Relaxed structures: CrMoCN

Films of CrMoCN with (11-20) faces were cut to different thicknesses. Each has the bulk's composition, and bare surfaces. The in-plane lattice was held at the bulk's, and all atoms relaxed.

CrMoCN (P-3m1), relaxed in r2SCAN:
{"group": "P-3m1", "cell": {"a": 2.777, "c": 10.925}, "sites": [["C", "2d", "1/3", "2/3", 0.1375], ["Cr", "2c", 0, 0, 0.251], ["Mo", "1a", 0, 0, 0], ["Mo", "1b", 0, 0, 0.5], ["N", "2d", "1/3", "2/3", 0.3664]]}

The (11-20) surface of CrMoCN (P-3m1), 4.1 Å film, relaxed in r2SCAN:
24
Lattice="10.925 0 0 0 4.8099 0 0 0 15.7606" pbc="T T F"
C 9.522 0.877 6.527
Mo 0 2.405 6.543
C 1.403 3.933 6.527
N 6.823 0.864 6.551
Mo 5.462 2.405 6.645
N 4.102 3.946 6.551
Cr 8.174 2.128 6.732
Cr 2.751 2.682 6.732
Mo 0 0 7.88
Mo 5.462 0 7.88
Cr 2.723 0.092 7.88
C 1.383 1.613 7.88
N 4.037 1.582 7.88
N 6.888 3.228 7.88
C 9.542 3.197 7.88
Cr 8.202 4.718 7.88
Cr 8.174 2.128 9.029
Cr 2.751 2.682 9.029
Mo 5.462 2.405 9.116
N 6.823 0.864 9.21
C 9.522 0.877 9.234
Mo 0 2.405 9.217
C 1.403 3.933 9.234
N 4.102 3.946 9.21

The (11-20) surface of CrMoCN (P-3m1), 4.1 Å film, relaxed in PBEsol:
24
Lattice="10.8694 0 0 0 4.7815 0 0 0 15.7606" pbc="T T F"
C 9.467 0.871 6.55
Mo 0 2.391 6.547
C 1.403 3.91 6.55
N 6.802 0.865 6.571
Mo 5.435 2.391 6.643
N 4.067 3.917 6.571
Cr 8.129 2.147 6.726
Cr 2.741 2.634 6.726
Mo 0 0 7.88
Mo 5.435 0 7.88
Cr 2.719 0.064 7.88
C 1.383 1.601 7.88
N 4.014 1.569 7.88
N 6.855 3.213 7.88
C 9.487 3.181 7.88
Cr 8.15 4.718 7.88
Cr 8.129 2.147 9.034
Cr 2.741 2.634 9.034
Mo 5.435 2.391 9.117
N 6.802 0.865 9.19
C 9.467 0.871 9.211
Mo 0 2.391 9.213
C 1.403 3.91 9.211
N 4.067 3.917 9.19

The (11-20) surface of CrMoCN (P-3m1), 5.5 Å film, spin-polarized, relaxed in r2SCAN (doubtful):
32
Lattice="10.925 0 0 0 4.8099 0 0 0 17.1409" pbc="T T F"
N 6.795 0.861 6.533
C 9.533 0.885 6.532
C 1.392 3.925 6.532
N 4.13 3.949 6.533
Mo 0 2.405 6.578
Cr 8.17 2.245 6.682
Mo 5.462 2.405 6.714
Cr 2.755 2.565 6.682
Mo 0 0 7.754
Cr 2.722 0.004 7.81
Mo 5.462 0 7.828
C 1.44 1.583 7.811
C 9.485 3.227 7.811
Cr 8.203 4.806 7.81
N 3.987 1.561 7.853
N 6.938 3.249 7.853
N 6.938 0.844 9.288
C 9.485 0.822 9.33
Cr 2.722 2.409 9.331
Mo 5.462 2.405 9.313
Cr 8.203 2.401 9.331
C 1.44 3.988 9.33
N 3.987 3.966 9.288
Mo 0 2.405 9.387
Mo 5.462 0 10.427
Cr 2.755 0.16 10.459
Cr 8.17 4.65 10.459
Mo 0 0 10.562
C 1.392 1.52 10.609
N 4.13 1.544 10.608
N 6.795 3.266 10.608
C 9.533 3.29 10.609

The (11-20) surface of CrMoCN (P-3m1), 5.5 Å film, spin-polarized, relaxed in PBEsol:
32
Lattice="10.8694 0 0 0 4.7815 0 0 0 17.1409" pbc="T T F"
N 6.798 0.872 6.576
C 9.456 0.897 6.586
Mo 0 2.391 6.581
C 1.414 3.884 6.586
N 4.071 3.91 6.576
Cr 8.12 2.227 6.721
Mo 5.435 2.391 6.704
Cr 2.749 2.555 6.721
Mo 0 0 7.774
Cr 2.723 0.002 7.845
Mo 5.435 0 7.824
C 1.445 1.582 7.813
C 9.424 3.199 7.813
Cr 8.146 4.78 7.845
N 3.968 1.557 7.861
N 6.902 3.225 7.861
N 6.902 0.834 9.28
C 9.424 0.808 9.328
Cr 2.723 2.393 9.296
Mo 5.435 2.391 9.317
Cr 8.146 2.389 9.296
N 3.968 3.947 9.28
C 1.445 3.973 9.328
Mo 0 2.391 9.367
Mo 5.435 0 10.437
Cr 2.749 0.164 10.42
Cr 8.12 4.617 10.42
Mo 0 0 10.56
C 1.414 1.493 10.555
N 4.071 1.519 10.564
N 6.798 3.263 10.564
C 9.456 3.288 10.555

The (11-20) surface of CrMoCN (P-3m1), 6.9 Å film, spin-polarized, relaxed in r2SCAN (doubtful):
40
Lattice="10.925 0 0 0 4.8099 0 0 0 18.5212" pbc="T T F"
N 6.82 0.868 6.536
C 9.516 0.891 6.521
Mo 0 2.405 6.512
C 1.409 3.919 6.521
N 4.105 3.942 6.536
Cr 8.164 2.238 6.628
Cr 2.761 2.572 6.628
Mo 5.462 2.405 6.662
Mo 0 0 7.691
Mo 5.462 0 7.813
C 1.433 1.599 7.802
C 9.492 3.211 7.802
Cr 8.201 0.005 7.854
N 4.008 1.584 7.86
N 6.917 3.225 7.86
Cr 2.724 4.805 7.854
N 6.931 0.807 9.261
C 9.444 0.793 9.261
Mo 0 2.405 9.261
Cr 2.722 2.423 9.261
Mo 5.462 2.405 9.261
Cr 8.203 2.387 9.261
C 1.481 4.017 9.261
N 3.994 4.003 9.261
Mo 5.462 0 10.708
Cr 8.201 0.005 10.668
C 1.433 1.599 10.719
N 4.008 1.584 10.662
N 6.917 3.225 10.662
C 9.492 3.211 10.719
Cr 2.724 4.805 10.668
Mo 0 0 10.83
Cr 8.164 2.238 11.893
Mo 5.462 2.405 11.859
Cr 2.761 2.572 11.893
N 6.82 0.868 11.985
C 9.516 0.891 12
Mo 0 2.405 12.009
C 1.409 3.919 12
N 4.105 3.942 11.985

The (11-20) surface of CrMoCN (P-3m1), 6.9 Å film, spin-polarized, relaxed in PBEsol:
40
Lattice="10.8694 0 0 0 4.7815 0 0 0 18.5212" pbc="T T F"
Mo 0 2.391 6.533
N 6.802 0.882 6.585
C 9.444 0.903 6.584
C 1.426 3.878 6.584
N 4.067 3.9 6.585
Cr 8.108 2.236 6.682
Mo 5.435 2.391 6.653
Cr 2.761 2.545 6.682
Mo 0 0 7.761
Mo 5.435 0 7.836
C 1.444 1.596 7.821
C 9.425 3.185 7.821
Cr 8.144 0.008 7.875
N 3.976 1.571 7.87
N 6.893 3.21 7.87
Cr 2.725 4.773 7.875
N 6.9 0.81 9.261
C 9.393 0.796 9.261
Mo 0 2.391 9.261
Cr 2.72 2.398 9.261
Mo 5.435 2.391 9.261
Cr 8.15 2.384 9.261
C 1.476 3.986 9.261
N 3.969 3.972 9.261
Cr 8.144 0.008 10.647
Cr 2.725 4.773 10.647
Mo 5.435 0 10.685
C 1.444 1.596 10.7
N 3.976 1.571 10.651
N 6.893 3.21 10.651
C 9.425 3.185 10.7
Mo 0 0 10.76
Cr 8.108 2.236 11.839
Cr 2.761 2.545 11.839
N 6.802 0.882 11.936
C 9.444 0.903 11.938
Mo 5.435 2.391 11.868
C 1.426 3.878 11.938
N 4.067 3.9 11.936
Mo 0 2.391 11.988
